Relaxed structures: Pt8In15Fe

A second Fe atom was put on In sites at different distances from the first, in Fe-doped PtIn2. All runs used one cell of 24 atoms, in which the atoms and the lattice relaxed.

Pt8In15Fe (F-43m), spin-polarized, relaxed in r2SCAN:
{"group": "F-43m", "cell": {"a": 12.748}, "sites": [["Fe", "4a", 0, 0, 0], ["In", "4b", 0, 0, 0.5], ["In", "4c", 0.25, 0.25, 0.25], ["In", "4d", 0.25, 0.25, 0.75], ["In", "24f", 0, 0, 0.2479], ["In", "24g", 0.0014, 0.25, 0.25], ["Pt", "16e", 0.1208, 0.1208, 0.1208], ["Pt", "16e", 0.1249, 0.1249, 0.6249]]}

Pt8In15Fe (F-43m), spin-polarized, relaxed in PBEsol:
{"group": "F-43m", "cell": {"a": 12.676}, "sites": [["Fe", "4a", 0, 0, 0], ["In", "4b", 0, 0, 0.5], ["In", "4c", 0.25, 0.25, 0.25], ["In", "4d", 0.25, 0.25, 0.75], ["In", "24f", 0, 0, 0.2474], ["In", "24g", 0.0015, 0.25, 0.25], ["Pt", "16e", 0.1209, 0.1209, 0.1209], ["Pt", "16e", 0.1249, 0.1249, 0.6249]]}

Pt4In7Fe (Immm), close pair, spin-polarized, relaxed in r2SCAN:
{"group": "Immm", "cell": {"a": 8.957, "b": 8.966, "c": 12.702}, "sites": [["Fe", "4j", 0, 0.5, 0.1255], ["In", "4i", 0, 0, 0.1227], ["In", "4i", 0, 0, 0.3741], ["In", "4j", 0, 0.5, 0.3737], ["In", "16o", 0.2463, 0.2508, 0.1251], ["Pt", "4g", 0, 0.2726, 0], ["Pt", "4h", 0, 0.2508, 0.5], ["Pt", "8m", 0.2426, 0.5, 0.2462]]}

Pt4In7Fe (Immm), close pair, spin-polarized, relaxed in PBEsol:
{"group": "Immm", "cell": {"a": 8.881, "b": 8.915, "c": 12.639}, "sites": [["Fe", "4j", 0, 0.5, 0.1273], ["In", "4i", 0, 0, 0.127], ["In", "4i", 0, 0, 0.3783], ["In", "4j", 0, 0.5, 0.3734], ["In", "16o", 0.2476, 0.2546, 0.1246], ["Pt", "4e", 0.2497, 0.5, 0.5], ["Pt", "4f", 0.2239, 0.5, 0], ["Pt", "8l", 0, 0.2569, 0.2477]]}

Pt4In7Fe (Amm2), middle pair, spin-polarized, relaxed in r2SCAN:
{"group": "Amm2", "cell": {"a": 4.472, "b": 8.998, "c": 12.684}, "sites": [["Fe", "2a", 0, 0, 0.8793], ["In", "2a", 0, 0, 0.1226], ["In", "2a", 0, 0, 0.3721], ["In", "2a", 0, 0, 0.6281], ["In", "4e", 0.5, 0.2459, 0.875], ["In", "4e", 0.5, 0.2471, 0.1242], ["Pt", "2b", 0.5, 0, 0.4995], ["Pt", "2b", 0.5, 0, 0.9927], ["Pt", "4d", 0, 0.2428, 0.7536]]}

Pt4In7Fe (Amm2), middle pair, spin-polarized, relaxed in PBEsol:
{"group": "Amm2", "cell": {"a": 4.444, "b": 8.937, "c": 12.607}, "sites": [["Fe", "2a", 0, 0, 0.1218], ["In", "2a", 0, 0, 0.3714], ["In", "2a", 0, 0, 0.6275], ["In", "2a", 0, 0, 0.8796], ["In", "4e", 0.5, 0.2454, 0.1249], ["In", "4e", 0.5, 0.2472, 0.8753], ["Pt", "2b", 0.5, 0, 0.0077], ["Pt", "2b", 0.5, 0, 0.5003], ["Pt", "4d", 0, 0.2429, 0.2457]]}

Pt4In7Fe (Fd-3m), far pair, spin-polarized, relaxed in r2SCAN:
{"group": "Fd-3m", "origin": 2, "cell": {"a": 12.688}, "sites": [["Fe", "8a", 0.125, 0.125, 0.125], ["In", "8b", 0.125, 0.125, 0.625], ["In", "48f", 0.1209, 0.375, 0.375], ["Pt", "16c", 0, 0, 0], ["Pt", "16d", 0, 0, 0.5]]}

Pt4In7Fe (Fd-3m), far pair, spin-polarized, relaxed in PBEsol:
{"group": "Fd-3m", "origin": 2, "cell": {"a": 12.611}, "sites": [["Fe", "8a", 0.125, 0.125, 0.125], ["In", "8b", 0.125, 0.125, 0.625], ["In", "48f", 0.1199, 0.375, 0.375], ["Pt", "16c", 0, 0, 0], ["Pt", "16d", 0, 0, 0.5]]}
